Fe2Sc2S5 (P-3m1)

This crystal was built from Fe2Ga2S5 (P-3m1) by replacing Ga by Sc.

r2SCAN+rVV10: meta-GGA DFT (our DFT code), gave the structure
rVV10: plane-wave DFT (our DFT code), relaxed for itself
optB86b-vdW+SOC: plane-wave DFT (VASP), at the r2SCAN+rVV10 geometry

Computing times, on virtual CPUs of a shared AMD EPYC server
Method | k-points | One run
r2SCAN+rVV10 (our DFT code) | 9×9×2 | 66 s on 1 CPU
r2SCAN+rVV10 (VASP) | 9×9×2 | not given
rVV10 (our DFT code) | 9×9×2 | 49 s on 1 CPU
optB86b-vdW+SOC (VASP) | 9×9×2 | not given
MVS (VASP) | 9×9×2 | not given
r2SCAN (our DFT code) | 9×9×2 | 41 s on 1 CPU
One run is the wall time to compute the 9-atom cell from scratch, at fixed geometry with those k-points, plus any analysis of its bands, orbitals and charges, which differs between methods.

A machine-learned potential finds that this structure, once disturbed, distorts and gains at least 190 meV per atom. The formation energy's elemental references include the S8 molecule. The density of states is a broadened average over interpolated bands, and can be 20% or more from the value at the Fermi level itself. Bulk Fe2Sc2S5 was computed with parallel spins. At its relaxed geometry under rVV10, the lower of two antiparallel starts ends about 100 meV per magnetic atom lower, so the moment, gap and stability given are not the ground state's. A review of the runs doubts the band gap, density of states and formation energy from r2SCAN+rVV10 (our DFT code) and r2SCAN (our DFT code), as the run may have ended in a false, metastable or unconverged electronic or spin state.

Method | Formation energy (eV/atom) | Spin moment per atom (μB) | Volume per atom (Å³) | Density of states at E_F (states/eV per atom)
r2SCAN+rVV10 | −1.190 | 0.89 | 21.04 | 0.64
rVV10 | −0.999 | 0.85 | 21.31 | 0.78
optB86b-vdW+SOC | n/a | 0.87 | n/a | 0.84

It has no band gap in r2SCAN+rVV10, and the states at the Fermi level are mainly Fe d. The hybrid HSE06 in our DFT code has no result, as its electronic state failed the program's own checks. The hybrid HSE06 in the program VASP has no result, as it failed a test of convergence.

At 0 K, rVV10 finds it unstable in this magnetic order.

data_Fe2Sc2S5
_symmetry_space_group_name_H-M 'P-3m1'
_symmetry_Int_Tables_number 164
_cell_length_a 3.784
_cell_length_b 3.784
_cell_length_c 15.267
_cell_angle_alpha 90
_cell_angle_beta 90
_cell_angle_gamma 120
loop_
_atom_site_label
_atom_site_fract_x
_atom_site_fract_y
_atom_site_fract_z
S1 0 0 0
S2 0.3333 0.6667 0.3962
S3 0.6667 0.3333 0.1703
Fe1 0.3333 0.6667 0.0862
Sc1 0.6667 0.3333 0.3253